Relaxed structures: SrSnS2

Films of SrSnS2 with (100) faces were cut to different thicknesses. Each has the bulk's composition, and bare surfaces. Indices refer to the conventional cell of the ordered crystal (P21/m). The in-plane lattice was held at the bulk's, and all atoms relaxed.

SrSnS2 (P21/m), relaxed in HSE06:
{"group": "P2_1/m", "cell": {"a": 4.347, "b": 4.161, "c": 11.786, "beta": 92.12}, "sites": [["S", "2e", 0.1123, 0.75, 0.1274], ["S", "2e", 0.2637, 0.75, 0.6304], ["Sn", "2e", 0.2675, 0.75, 0.8796], ["Sr", "2e", 0.2345, 0.75, 0.3717]]}

SrSnS2 (P21/m), relaxed in r2SCAN+D3(BJ)-ATM:
{"group": "P2_1/m", "cell": {"a": 4.33, "b": 4.15, "c": 11.7, "beta": 92.66}, "sites": [["S", "2e", 0.1026, 0.75, 0.1267], ["S", "2e", 0.2671, 0.75, 0.6311], ["Sn", "2e", 0.2774, 0.75, 0.8824], ["Sr", "2e", 0.2324, 0.75, 0.3717]]}

The (100) surface of SrSnS2 (P21/m), 4.2 Å film, relaxed in HSE06:
8
Lattice="11.7803 0 0 0 4.1598 0 0 0 15.1165" pbc="T T F"
S 7.288 3.12 6.547
Sn 9.983 3.12 6.474
Sr 4.371 3.12 6.718
S 1.556 3.12 7
S 10.134 1.04 8.117
Sr 7.319 1.04 8.399
Sn 1.707 1.04 8.643
S 4.402 1.04 8.57

The (100) surface of SrSnS2 (P21/m), 4.2 Å film, relaxed in PBEsol:
8
Lattice="11.7701 0 0 0 4.1426 0 0 0 15.1165" pbc="T T F"
Sn 9.994 3.107 6.536
S 7.287 3.107 6.571
Sr 4.368 3.107 6.714
S 1.545 3.107 6.93
S 10.135 1.036 8.186
Sr 7.311 1.036 8.402
S 4.393 1.036 8.546
Sn 1.686 1.036 8.581

The (100) surface of SrSnS2 (P21/m), 4.2 Å film, relaxed in r2SCAN:
8
Lattice="11.785 0 0 0 4.1705 0 0 0 15.1165" pbc="T T F"
S 7.291 3.128 6.548
Sn 9.993 3.128 6.46
Sr 4.368 3.128 6.711
S 1.542 3.128 7.01
S 10.153 1.043 8.106
Sr 7.327 1.043 8.406
S 4.404 1.043 8.569
Sn 1.702 1.043 8.657

The (100) surface of SrSnS2 (P21/m), 4.2 Å film, relaxed in r2SCAN+D3(BJ)-ATM:
8
Lattice="11.6891 0 0 0 4.1503 0 0 0 15.1165" pbc="T T F"
Sn 9.942 3.113 6.443
S 7.237 3.113 6.544
Sr 4.326 3.113 6.708
S 1.503 3.113 7.02
S 10.097 1.038 8.097
Sr 7.274 1.038 8.409
S 4.362 1.038 8.573
Sn 1.657 1.038 8.673

The (100) surface of SrSnS2 (P21/m), 8.4 Å film, relaxed in HSE06:
16
Lattice="11.7803 0 0 0 4.1598 0 0 0 19.3183" pbc="T T F"
Sn 9.271 3.12 5.501
S 6.9 3.12 6.357
S 1.218 3.12 6.512
Sr 4.08 3.12 6.838
S 9.915 1.04 7.054
Sn 0.594 1.04 8.002
Sr 7.305 1.04 8.417
S 4.26 1.04 8.722
S 7.385 3.12 10.596
Sr 4.34 3.12 10.901
Sn 11.051 3.12 11.316
S 1.73 3.12 12.265
Sr 7.565 1.04 12.481
S 10.427 1.04 12.807
S 4.745 1.04 12.962
Sn 2.374 1.04 13.817

The (100) surface of SrSnS2 (P21/m), 8.4 Å film, relaxed in r2SCAN+D3(BJ)-ATM:
16
Lattice="11.6891 0 0 0 4.1503 0 0 0 19.3183" pbc="T T F"
Sn 9.389 3.113 5.68
S 6.953 3.113 6.392
S 1.246 3.113 6.678
Sr 4.121 3.113 6.786
S 9.934 1.038 7.279
Sn 0.715 1.038 8.214
Sr 7.276 1.038 8.469
S 4.245 1.038 8.684
S 7.31 3.113 10.635
Sr 4.278 3.113 10.85
Sn 10.84 3.113 11.105
S 1.621 3.113 12.039
Sr 7.434 1.038 12.533
S 10.309 1.038 12.64
S 4.601 1.038 12.927
Sn 2.166 1.038 13.639

The (100) surface of SrSnS2 (P21/m), 12.6 Å film, relaxed in HSE06:
24
Lattice="11.7803 0 0 0 4.1598 0 0 0 23.5201" pbc="T T F"
Sn 8.942 3.12 5.36
S 6.632 3.12 6.313
S 0.971 3.12 6.437
Sr 3.836 3.12 6.841
S 9.643 1.04 6.892
Sn 0.279 1.04 7.877
Sr 7.091 1.04 8.406
S 4.072 1.04 8.712
S 7.272 3.12 10.548
Sn 10.566 3.12 10.457
Sr 4.219 3.12 10.872
S 1.295 3.12 11.461
S 10.305 1.04 12.06
Sr 7.381 1.04 12.648
S 4.328 1.04 12.972
Sn 1.034 1.04 13.064
S 7.528 3.12 14.808
Sr 4.509 3.12 15.114
Sn 11.321 3.12 15.643
S 1.957 3.12 16.628
Sr 7.764 1.04 16.679
S 10.629 1.04 17.083
S 4.967 1.04 17.207
Sn 2.658 1.04 18.16

The (100) surface of SrSnS2 (P21/m), 12.6 Å film, relaxed in PBEsol:
24
Lattice="11.7701 0 0 0 4.1426 0 0 0 23.5201" pbc="T T F"
Sn 9.187 3.107 5.764
S 6.744 3.107 6.437
S 1.057 3.107 6.703
Sr 3.929 3.107 6.859
S 9.769 1.036 7.349
Sn 0.531 1.036 8.231
Sr 7.1 1.036 8.487
S 4.069 1.036 8.725
Sn 10.448 3.107 10.5
S 7.272 3.107 10.603
Sr 4.205 3.107 10.861
S 1.314 3.107 11.391
S 10.276 1.036 12.129
Sr 7.385 1.036 12.659
S 4.318 1.036 12.917
Sn 1.142 1.036 13.02
S 7.52 3.107 14.795
Sr 4.49 3.107 15.033
Sn 11.059 3.107 15.289
S 1.821 3.107 16.171
Sr 7.661 1.036 16.661
S 10.533 1.036 16.817
S 4.846 1.036 17.083
Sn 2.403 1.036 17.756

The (100) surface of SrSnS2 (P21/m), 12.6 Å film, relaxed in r2SCAN:
24
Lattice="11.785 0 0 0 4.1705 0 0 0 23.5201" pbc="T T F"
Sn 9.006 3.128 5.419
S 6.667 3.128 6.319
S 0.978 3.128 6.476
Sr 3.856 3.128 6.819
S 9.679 1.043 6.968
Sn 0.324 1.043 7.939
Sr 7.099 1.043 8.418
S 4.071 1.043 8.702
Sn 10.568 3.128 10.455
S 7.267 3.128 10.557
Sr 4.219 3.128 10.862
S 1.301 3.128 11.454
S 10.304 1.043 12.066
Sr 7.386 1.043 12.658
S 4.337 1.043 12.963
Sn 1.037 1.043 13.065
S 7.534 3.128 14.818
Sr 4.505 3.128 15.102
Sn 11.28 3.128 15.581
S 1.926 3.128 16.553
Sr 7.749 1.043 16.701
S 10.626 1.043 17.045
S 4.938 1.043 17.201
Sn 2.599 1.043 18.101

The (100) surface of SrSnS2 (P21/m), 12.6 Å film, relaxed in r2SCAN+D3(BJ)-ATM:
24
Lattice="11.6891 0 0 0 4.1503 0 0 0 23.5201" pbc="T T F"
Sn 9.043 3.113 5.492
S 6.676 3.113 6.338
S 1.004 3.113 6.54
Sr 3.873 3.113 6.802
S 9.661 1.038 7.066
Sn 0.408 1.038 8.036
Sr 7.068 1.038 8.442
S 4.044 1.038 8.696
Sn 10.445 3.113 10.461
S 7.226 3.113 10.576
Sr 4.183 3.113 10.845
S 1.297 3.113 11.446
S 10.213 1.038 12.074
Sr 7.327 1.038 12.675
S 4.284 1.038 12.945
Sn 1.065 1.038 13.059
S 7.466 3.113 14.824
Sr 4.443 3.113 15.078
Sn 11.102 3.113 15.484
S 1.849 3.113 16.454
Sr 7.637 1.038 16.718
S 10.506 1.038 16.98
S 4.834 1.038 17.182
Sn 2.467 1.038 18.028
